Crystal record: BaAs (C2/m)

This crystal was built from BaP (C2/m) by replacing P by As.

We optimised the atoms and lattice with plane-wave PBEsol in VASP, keeping the symmetry. For comparison we relaxed it with the machine-learned potential PET-OMAD-S.

Computing times, on virtual CPUs of a shared Intel Xeon server
Method | k-points | One run
PBEsol (VASP) | 9×9×7 | 3.5 min on 1 CPU
HSE06 (VASP) | 8×8×6 | 11 min on 16 CPUs
PET-OMAD-S | n/a | under 1 s on 1 CPU
One run is the wall time to compute the 4-atom cell from scratch, at fixed geometry with those k-points, plus any analysis of its bands, orbitals and charges, which differs between methods. HSE06 (VASP) takes its exact exchange from every second k-point along each axis.

The thermal expansion is from quasi-harmonic theory to first order, for the perfect crystal. Against 85 measured crystals, PBEsol's mean coefficient was typically 8% off in insulators and 12% in metals, mostly too low, and one time in ten a quarter off or more. The phonons were computed in supercells, with k-meshes of their own and a smearing of 0.3 eV. The learned potential's expansion is only a rough guide: typically 10% off PBEsol's, and at times a third or more. A metal's electrons add a small part, which the learned potential leaves out. The heat capacity is that of harmonic phonons and any free electrons at the static lattice, with the work of expansion. Against 97 measured crystals, PBEsol's heat capacity was typically 1.5% off, and one time in ten 5% or more.

The crystal is monoclinic (C2/m). Its primitive cell in POSCAR format:
BaAs
1.0
5.7212 -2.2588 -0.0195
5.7212 2.2588 -0.0195
-0.7411 0 4.9483
As Ba
2 2
Direct
0.4116 0.4116 0.3211
0.5884 0.5884 0.6789
0.1261 0.1261 0.2282
0.8739 0.8739 0.7718

Property | PBEsol | PET-OMAD-S
Formation energy (eV/atom) | −1.047 | −1.012
Volume per atom (Å³) | 31.96 | 32.20
Mean linear thermal expansion coefficient at 300 K (10⁻⁶/K) | 17.2 | 18.2
Heat capacity at constant pressure at 300 K (J/(K·mol of atoms)) | 25.0 | 24.9

It has no band gap in PBEsol, and the states at the Fermi level are mainly As p and Ba d.

At 0 K, PBEsol finds no imaginary vibration at the zone centre.